Relaxed structures: CsLaMoO5

In CsLaMoO5 at 3 GPa, every Cs atom was replaced by Na, Rb or Tl. Each began in the structure of CsLaMoO5, and the atoms and the lattice relaxed at 3 GPa within its symmetry.

NaLaMoO5 (P4/nmm), at 3 GPa, relaxed in PBEsol (VASP):
{"group": "P4/nmm", "origin": 2, "cell": {"a": 5.634, "c": 7.286}, "sites": [["La", "2b", 0.25, 0.75, 0.5], ["Mo", "2c", 0.25, 0.25, 0.7694], ["Na", "2a", 0.25, 0.75, 0], ["O", "2c", 0.25, 0.25, 0.0085], ["O", "8j", 0.0244, 0.0244, 0.6945]]}

RbLaMoO5 (P4/nmm), at 3 GPa, relaxed in PBEsol (VASP):
{"group": "P4/nmm", "origin": 2, "cell": {"a": 5.735, "c": 7.852}, "sites": [["La", "2b", 0.25, 0.75, 0.5], ["Mo", "2c", 0.25, 0.25, 0.7446], ["O", "2c", 0.25, 0.25, 0.9676], ["O", "8j", 0.0281, 0.0281, 0.6765], ["Rb", "2a", 0.25, 0.75, 0]]}

TlLaMoO5 (P4/nmm), at 3 GPa, relaxed in PBEsol (VASP):
{"group": "P4/nmm", "origin": 2, "cell": {"a": 5.735, "c": 7.718}, "sites": [["La", "2b", 0.25, 0.75, 0.5], ["Mo", "2c", 0.25, 0.25, 0.7497], ["O", "2c", 0.25, 0.25, 0.9779], ["O", "8j", 0.0288, 0.0288, 0.6785], ["Tl", "2a", 0.25, 0.75, 0]]}
